Crystal record: HfWRuC (P-6m2)

The starting structure is that of Nb2AlC (P6_3/mmc), with Al replaced by Ru and Nb replaced by equal parts of Hf and W in one ordered arrangement.

How was it computed?
Our DFT code relaxed the cell in r2SCAN, with our DFT code's soft PAW datasets, plane waves to 500 eV, Gaussian smearing of 0.1 eV. A copy was also relaxed with PBEsol (our DFT code) and the machine-learned potential PET-MAD-S 1.6.

Computing times, on virtual CPUs of a shared Intel Xeon (Granite Rapids) server
Method | k-points | One run
r2SCAN (our DFT code) | 15×15×3 | 2.6 min on 1 CPU
r2SCAN (VASP) | 15×15×3 | not given
PBEsol (our DFT code) | 15×15×3 | 2 min on 1 CPU
r2SCAN+SOC (our DFT code) | 15×15×3 | 6.4 min on 2 CPUs
PET-MAD-S 1.6 | n/a | under 1 s on 1 CPU
One run is the wall time to compute the 8-atom cell from scratch, at fixed geometry with those k-points, plus any analysis of its bands, orbitals and charges, which differs between methods.

The density of states is a broadened average over interpolated bands, and can be 20% or more from the value at the Fermi level itself. The formation energy's elemental references include diamond-cubic C.

What does the calculation predict?
Property | Method and value
Formation energy (eV/atom) | r2SCAN gives −0.308, PBEsol gives −0.290, PET-MAD-S 1.6 gives −0.303
Volume per atom (Å³) | r2SCAN gives 13.78, PBEsol gives 13.56, PET-MAD-S 1.6 gives 13.77
Bulk modulus (GPa) | PBEsol gives 265, PET-MAD-S 1.6 gives 246
Density of states at E_F (states/eV per atom) | r2SCAN gives 0.44, PBEsol gives 0.47
Shear modulus (GPa) | PBEsol gives 121, PET-MAD-S 1.6 gives 107
Debye temperature from elasticity (K) | PBEsol gives 402, PET-MAD-S 1.6 gives 379

It has no band gap in r2SCAN, and the states at the Fermi level are mainly Ru d and W d.

What is known of its stability?
At 0 K, PBEsol finds an imaginary vibration in a supercell of 144 atoms, which may only come from too few k-points.

Where are the atoms?
The crystal is hexagonal, P-6m2 (No. 187), with a = 3.053 Å, c = 13.655 Å. Its sites are C 2g (0, 0, 0.2418); Ru 1d (1/3, 2/3, 1/2), 1e (2/3, 1/3, 0); Hf 2i (2/3, 1/3, 0.3442); W 2h (1/3, 2/3, 0.1550).